Relaxed structures: TiHfTaSe6

One point defect at a time was put into TiHfTaSe6: Se vacancy (next to 2 Hf and 1 Ta); Ta vacancy. The perfect cell has 36 atoms. Its lattice was held, and the atoms relaxed.

TiHfTaSe6 (P1), relaxed in r2SCAN+D3(BJ):
36
Lattice="0.0024 -7.1806 6.1692 -0.0024 -7.1806 -6.1692 9.3423 1.7952 0.0037" pbc="T T T"
Se 2.079 -7.181 -4.619
Se 8.358 -7.181 -4.589
Se 5.113 -5.386 -4.578
Se 1.061 -8.976 -1.576
Se 7.331 -8.976 -1.589
Se 1.061 -5.385 -1.576
Se 7.331 -5.385 -1.589
Se 1.061 -1.795 -1.576
Se 7.331 -1.795 -1.589
Se 4.071 -10.771 -1.544
Se 4.071 -7.181 -1.544
Se 4.071 -3.59 -1.544
Ti 3.091 -12.566 -0.004
Ta 0.062 -10.771 0.005
Hf 6.197 -10.771 0.001
Ti 3.091 -8.976 -0.004
Ta 0.062 -7.18 0.005
Hf 6.197 -7.181 0.001
Ti 3.091 -5.386 -0.004
Ta 0.062 -3.59 0.005
Hf 6.197 -3.59 0.001
Ti 3.091 -1.796 -0.004
Ta 0.062 0 0.005
Hf 6.197 0 0.001
Se 2.081 -10.771 1.55
Se 2.081 -7.181 1.55
Se 2.081 -3.59 1.55
Se 8.361 -10.771 1.58
Se 5.115 -8.976 1.591
Se 8.361 -7.181 1.58
Se 5.115 -5.386 1.591
Se 8.361 -3.59 1.58
Se 5.115 -1.795 1.591
Se 4.073 -7.181 4.625
Se 1.063 -5.385 4.594
Se 7.333 -5.385 4.58

TiHfTaSe6 (P1), relaxed in rVV10:
36
Lattice="0.0034 -7.2757 6.1931 -0.0034 -7.2757 -6.1931 9.4657 1.8189 0.0053" pbc="T T T"
Se 2.108 -7.276 -4.613
Se 8.464 -7.276 -4.58
Se 5.178 -5.457 -4.572
Se 4.124 -10.914 -1.573
Se 1.076 -9.095 -1.606
Se 7.427 -9.094 -1.618
Se 4.124 -7.276 -1.573
Se 1.076 -5.457 -1.606
Se 7.427 -5.457 -1.618
Se 4.124 -3.638 -1.573
Se 1.076 -1.819 -1.606
Se 7.427 -1.819 -1.618
Ti 3.132 -12.733 -0.003
Ta 0.067 -10.913 0.008
Hf 6.277 -10.913 -0.001
Ti 3.132 -9.095 -0.003
Ta 0.067 -7.276 0.008
Hf 6.277 -7.276 -0.001
Ti 3.132 -5.457 -0.003
Ta 0.067 -3.638 0.008
Hf 6.277 -3.638 -0.001
Ti 3.132 -1.82 -0.003
Ta 0.067 0 0.008
Hf 6.277 0 -0.001
Se 2.111 -10.913 1.58
Se 8.467 -10.913 1.613
Se 5.182 -9.095 1.621
Se 2.111 -7.276 1.58
Se 8.467 -7.276 1.613
Se 5.182 -5.457 1.621
Se 2.111 -3.638 1.58
Se 8.467 -3.638 1.613
Se 5.182 -1.819 1.621
Se 4.127 -7.276 4.621
Se 1.079 -5.457 4.587
Se 7.43 -5.457 4.576

A neutral Se vacancy (next to 2 Hf and 1 Ta) in TiHfTaSe6 (P1), 36-atom cell, relaxed in r2SCAN+D3(BJ):
35
Lattice="0.0024 -7.1806 6.1692 -0.0024 -7.1806 -6.1692 9.3423 1.7952 0.0037" pbc="T T T"
Se 2.072 -7.164 -4.591
Se 5.118 -5.387 -4.583
Se 8.305 -7.121 -4.539
Se 1.055 -1.784 -1.676
Se 4.066 -10.803 -1.608
Se 7.327 -8.938 -1.561
Se 4.128 -3.564 -1.568
Se 7.307 -1.842 -1.568
Se 0.994 -8.946 -1.484
Se 4.15 -7.173 -1.5
Se 1.025 -5.392 -1.51
Hf 6.237 -10.864 -0.06
Ti 3.09 -9.164 -0.07
Ti 3.181 -5.255 -0.063
Ti 3.05 -12.633 -0.023
Ta 0.068 -11.06 0.01
Ta 0.042 -3.334 0.024
Ti 2.964 -1.691 -0.013
Hf 6.179 0.072 -0.05
Hf 6.086 -7.402 0.162
Ta 0.404 -7.123 0.188
Hf 6.066 -3.349 0.162
Se 8.374 -7.13 1.408
Se 2.081 -10.817 1.547
Se 5.164 -5.372 1.541
Se 2.07 -3.557 1.528
Se 8.335 -3.626 1.457
Se 8.31 -10.822 1.642
Se 5.064 -9.104 1.64
Se 2.264 -7.172 1.627
Se 5.058 -1.68 1.664
Se 1.073 -5.425 4.492
Se 7.325 -5.41 4.491
Se 4.06 -7.182 4.584
Ta 0.058 -7.178 6.144

A neutral Se vacancy (next to 2 Hf and 1 Ta) in TiHfTaSe6 (P1), 36-atom cell, relaxed in rVV10:
35
Lattice="0.0034 -7.2757 6.1931 -0.0034 -7.2757 -6.1931 9.4657 1.8189 0.0053" pbc="T T T"
Se 2.096 -7.259 -4.568
Se 5.187 -5.459 -4.573
Se 8.412 -7.211 -4.519
Se 8.413 -3.693 -4.506
Se 1.068 -1.807 -1.709
Se 4.123 -10.958 -1.641
Se 7.43 -9.06 -1.592
Se 4.186 -3.605 -1.603
Se 7.408 -1.864 -1.597
Se 1.008 -9.063 -1.51
Se 4.197 -7.268 -1.527
Se 1.039 -5.46 -1.541
Hf 6.329 -11.019 -0.064
Ti 3.129 -9.316 -0.086
Ti 3.235 -5.3 -0.08
Ti 3.078 -12.817 -0.014
Ta 0.066 -11.221 0.017
Ta 0.045 -3.365 0.034
Ti 2.992 -1.698 -0.004
Hf 6.266 0.079 -0.049
Hf 6.158 -7.507 0.154
Ta 0.409 -7.206 0.189
Hf 6.152 -3.381 0.164
Se 8.48 -7.223 1.423
Se 8.442 -3.67 1.494
Se 2.109 -10.961 1.577
Se 2.297 -7.264 1.644
Se 5.23 -5.441 1.557
Se 2.101 -3.605 1.557
Se 5.123 -9.229 1.661
Se 5.123 -1.697 1.695
Se 1.088 -5.5 4.485
Se 7.427 -5.485 4.48
Se 4.116 -7.279 4.585
Ta 0.066 -7.277 6.173

A neutral Ta vacancy in TiHfTaSe6 (P1), 36-atom cell, relaxed in r2SCAN+D3(BJ):
35
Lattice="0.0024 -7.1806 6.1692 -0.0024 -7.1806 -6.1692 9.3423 1.7952 0.0037" pbc="T T T"
Se 2.095 -7.177 -4.669
Se 8.339 -7.223 -4.599
Se 5.139 -5.377 -4.578
Se 4.052 -10.753 -1.557
Se 7.352 -8.957 -1.596
Se 4.097 -7.178 -1.551
Se 7.343 -5.385 -1.569
Se 7.336 -1.808 -1.59
Se 1.057 -8.963 -1.539
Se 1.053 -5.394 -1.532
Se 4.083 -3.592 -1.537
Se 1.063 -1.836 -1.525
Ti 3.128 -5.346 -0.059
Ti 3.015 -12.651 0.037
Ta 0.013 -10.946 0.028
Hf 6.233 -10.838 -0.046
Ti 3.149 -9.03 -0.043
Ta 0.107 -7.201 0.03
Hf 6.224 -7.184 0.007
Hf 6.224 -3.564 0.019
Ta 0.062 -3.406 0.029
Hf 6.262 0.055 -0.018
Ti 3.065 -1.695 0.054
Se 2.086 -10.76 1.533
Se 2.099 -7.179 1.533
Se 2.081 -3.616 1.542
Se 8.33 -10.718 1.568
Se 5.094 -8.976 1.564
Se 8.36 -7.167 1.574
Se 5.094 -5.392 1.573
Se 8.36 -3.615 1.56
Se 5.116 -1.796 1.586
Se 7.196 -5.389 4.535
Se 4.035 -7.195 4.635
Se 1.069 -5.346 4.65

A neutral Ta vacancy in TiHfTaSe6 (P1), 36-atom cell, relaxed in rVV10:
35
Lattice="0.0034 -7.2757 6.1931 -0.0034 -7.2757 -6.1931 9.4657 1.8189 0.0053" pbc="T T T"
Se 2.106 -7.271 -4.661
Se 8.445 -7.302 -4.59
Se 5.204 -5.447 -4.568
Se 4.1 -10.899 -1.589
Se 1.075 -9.085 -1.58
Se 7.451 -9.081 -1.626
Se 4.151 -7.277 -1.583
Se 1.062 -5.465 -1.556
Se 7.438 -5.459 -1.599
Se 4.135 -3.632 -1.565
Se 1.065 -1.84 -1.55
Se 7.428 -1.829 -1.619
Ti 3.178 -5.399 -0.081
Ti 3.041 -12.816 0.046
Ta 0.005 -11.094 0.036
Hf 6.309 -10.983 -0.046
Ti 3.21 -9.155 -0.046
Ta 0.149 -7.328 0.031
Hf 6.309 -7.271 -0.002
Hf 6.331 -3.614 0.02
Ta 0.072 -3.439 0.035
Hf 6.339 0.054 -0.011
Ti 3.106 -1.705 0.062
Se 2.113 -10.905 1.563
Se 8.435 -10.872 1.6
Se 5.156 -9.09 1.594
Se 2.133 -7.276 1.57
Se 8.465 -7.267 1.607
Se 5.158 -5.465 1.596
Se 2.11 -3.666 1.572
Se 8.474 -3.665 1.584
Se 5.177 -1.826 1.615
Se 7.288 -5.461 4.532
Se 4.083 -7.289 4.636
Se 1.079 -5.427 4.651
